NbMoAuAl5 (Pmm2)

NbMoAuAl5 was modelled from NbMoAgAl5 (Pmm2; itself made from NbMoAl6 by substitution) by replacing Ag by Au.

r2SCAN: meta-GGA DFT (our DFT code), gave the structure
HSE06: hybrid DFT (our DFT code), relaxed for itself
PBEsol: plane-wave DFT (our DFT code), relaxed for itself

Computing times, on virtual CPUs of a shared AMD EPYC server
Method | k-points | One run
r2SCAN (our DFT code) | 9×10×4 | 85 s on 1 CPU
r2SCAN (VASP) | 9×10×4 | not given
PBEsol (our DFT code) | 9×10×4 | 43 s on 1 CPU
r2SCAN+SOC (our DFT code) | 9×10×4 | 98 s on 2 CPUs
HSE06 (our DFT code) | 7×8×3 | 79 s on 2 CPUs
One run is the wall time to compute the 8-atom cell from scratch, at fixed geometry with those k-points, plus any analysis of its bands, orbitals and charges, which differs between methods.

HSE06 tends to make a metal's bands too wide and its moments too large, so a GGA is often nearer to measurement. The density of states is a broadened average over interpolated bands, and can be 20% or more from the value at the Fermi level itself.

Property | Method and value
Formation energy (eV/atom) | r2SCAN gives −0.395, HSE06 gives −0.416, PBEsol gives −0.368
Volume per atom (Å³) | r2SCAN gives 15.58, HSE06 gives 15.54, PBEsol gives 15.45
Bulk modulus (GPa) | PBEsol gives 149
Density of states at E_F (states/eV per atom) | r2SCAN gives 0.31, HSE06 gives 0.25, PBEsol gives 0.34
Shear modulus (GPa) | PBEsol gives 92
Debye temperature from elasticity (K) | PBEsol gives 480

It has no band gap in r2SCAN, and the states at the Fermi level are mainly Nb d and Mo d. It has none in HSE06 either. RPA@r2SCAN in the program VASP has no result, as it didn't converge within the allowed steps.

At 0 K, PBEsol finds no imaginary vibration at the zone centre.

data_NbMoAuAl5
_symmetry_space_group_name_H-M 'Pmm2'
_symmetry_Int_Tables_number 25
_cell_length_a 3.719
_cell_length_b 3.812
_cell_length_c 8.792
_cell_angle_alpha 90
_cell_angle_beta 90
_cell_angle_gamma 90
loop_
_atom_site_label
_atom_site_fract_x
_atom_site_fract_y
_atom_site_fract_z
Al1 0.5 0.5 0.9872
Al2 0 0 0.513
Al3 0.5 0 0.7542
Al4 0 0.5 0.2438
Al5 0.5 0 0.2458
Nb1 0.5 0.5 0.4885
Mo1 0 0 0.0141
Au1 0 0.5 0.7535